Computed properties of IrCoNi2Al4 (Fmmm)

IrCoNi2Al4 was built from RuCoNi2Al4 (Pmm2; itself made from RuAl by substitution) by replacing Ru by Ir, then rearranging the Co and Ni atoms into a pattern of space group Fmmm.

How was it computed?
We optimised the atoms and lattice with plane-wave r2SCAN in VASP, keeping the symmetry. For comparison we relaxed it with the machine-learned potential PET-OMat-S.

Computing times, on virtual CPUs of a shared Intel Xeon server
Method | k-points | One run
r2SCAN (VASP) | 7×7×7 | not given
r2SCAN (GPAW) | 7×7×7 | 44 min on 8 CPUs
rMS-RPBEl (VASP) | 7×7×7 | not given
PET-OMat-S | n/a | under 1 s on 1 CPU
PBEsol+DMFT (w2dynamics) | 8×8×8 | not given
One run is the wall time to compute the 16-atom cell from scratch, at fixed geometry with those k-points, plus any analysis of its bands, orbitals and charges, which differs between methods. DMFT's k-points and times are for primitive cells, which can have fewer atoms, and one run covers its bands and all the iterations of its loop.

The properties listed below are for a state with no moment on Co or Ni. The density of states is a broadened average over interpolated bands, and can be 20% or more from the value at the Fermi level itself.

Where are the atoms?
The crystal is orthorhombic (Fmmm). Its primitive cell in fractional coordinates:
a, b, c = 5.021, 5.021, 8.691 Å; α, β, γ = 100.96°, 100.96°, 110°
Al 0.0052 0.0052 0.0104
Al 0.5052 0.5052 0.0104
Al 0.6257 0.1257 0.7515
Al 0.1257 0.6257 0.7515
Al 0.2463 0.2463 0.4926
Al 0.7463 0.7463 0.4926
Al 0.3744 0.8744 0.2515
Al 0.8771 0.3771 0.2515
Co 0.2505 0.7505 0.5011
Co 0.001 0.501 0.0019
Ni 0.7488 0.2488 0.4976
Ni 0.5027 0.0027 0.0053
Ni 0.8818 0.8697 0.2515
Ni 0.3697 0.3818 0.2515
Ir 0.1257 0.1257 0.7515
Ir 0.6257 0.6257 0.7515

What does the calculation predict?
Method | Formation energy (eV/atom) | Volume per atom (Å³) | Bulk modulus (GPa) | Density of states within 0.4 eV of E_F (states/eV per atom)
r2SCAN | −0.729 | 12.14 | n/a | 0.47
PET-OMat-S | −0.694 | 12.47 | 174 | n/a

It has no band gap in r2SCAN, and the states at the Fermi level are mainly Ni d and Co d. Dynamical mean-field theory (PBEsol+DMFT in w2dynamics; U = 7.3 eV and J = 0.88 eV on Co d; U = 8.5 eV and J = 0.93 eV on Ni d) describes the paramagnet at 600 K. Such results depend on U and J. The paramagnet is a Fermi liquid. It has a mass enhancement of 1.3 and no large unscreened d moment.

What is known of its stability?
At 0 K, PET-OMat-S finds no imaginary vibration in a supercell of 64 atoms. In r2SCAN another ordering, of space group Cm, lies 20 meV/atom lower.